Relaxed structures: Cd2SiO4

Films of Cd2SiO4 with (010) faces were cut to different thicknesses. Each has the bulk's composition, and bare surfaces. The in-plane lattice was held at the bulk's, and all atoms relaxed.

Cd2SiO4 (Pbam), relaxed in PBE (VASP):
{"group": "Pbam", "cell": {"a": 5.49, "b": 9.742, "c": 2.948}, "sites": [["Cd", "4h", 0.0551, 0.3279, 0.5], ["O", "4g", 0.1171, 0.8302, 0], ["O", "4h", 0.2078, 0.0417, 0.5], ["Si", "2a", 0, 0, 0]]}

The (010) surface of Cd2SiO4 (Pbam), 4.9 Å film, relaxed in PBE (VASP):
7
Lattice="2.9481 0 0 0 5.4904 0 0 0 16.3463" pbc="T T F"
O 0 3.629 6.637
Cd 1.474 5.201 6.68
O 1.474 1.701 7.549
Si 0 2.745 8.173
O 1.474 3.79 8.797
Cd 1.474 0.29 9.666
O 0 1.861 9.709

The (010) surface of Cd2SiO4 (Pbam), 9.7 Å film, relaxed in PBE (VASP):
14
Lattice="2.9481 0 0 0 5.4904 0 0 0 21.2052" pbc="T T F"
O 0 3.651 6.582
Cd 1.474 5.221 6.748
O 1.474 1.72 7.531
Si 0 2.751 8.076
O 1.474 3.796 8.75
O 0 1.888 9.667
Cd 1.474 0.188 9.998
Cd 1.474 2.934 11.208
O 0 4.634 11.538
O 1.474 1.05 12.455
Si 0 0.006 13.13
O 1.474 4.465 13.674
Cd 1.474 2.476 14.457
O 0 0.906 14.623

The (010) surface of Cd2SiO4 (Pbam), 14.6 Å film, relaxed in PBE (VASP):
21
Lattice="2.9481 0 0 0 5.4904 0 0 0 26.0641" pbc="T T F"
O 0 3.667 6.563
Cd 1.474 5.253 6.709
O 1.474 1.737 7.586
Si 0 2.823 8.098
O 1.474 3.867 8.713
O 0 2.013 9.718
Cd 1.474 0.293 9.899
Cd 1.474 3.01 11.303
O 0 4.778 11.412
O 1.474 1.12 12.57
Si 0 0 13.032
O 1.474 4.371 13.494
O 0 0.712 14.652
Cd 1.474 2.481 14.761
Cd 1.474 5.198 16.165
O 0 3.477 16.346
O 1.474 1.623 17.351
Si 0 2.667 17.966
O 1.474 3.753 18.478
Cd 1.474 0.237 19.355
O 0 1.824 19.501
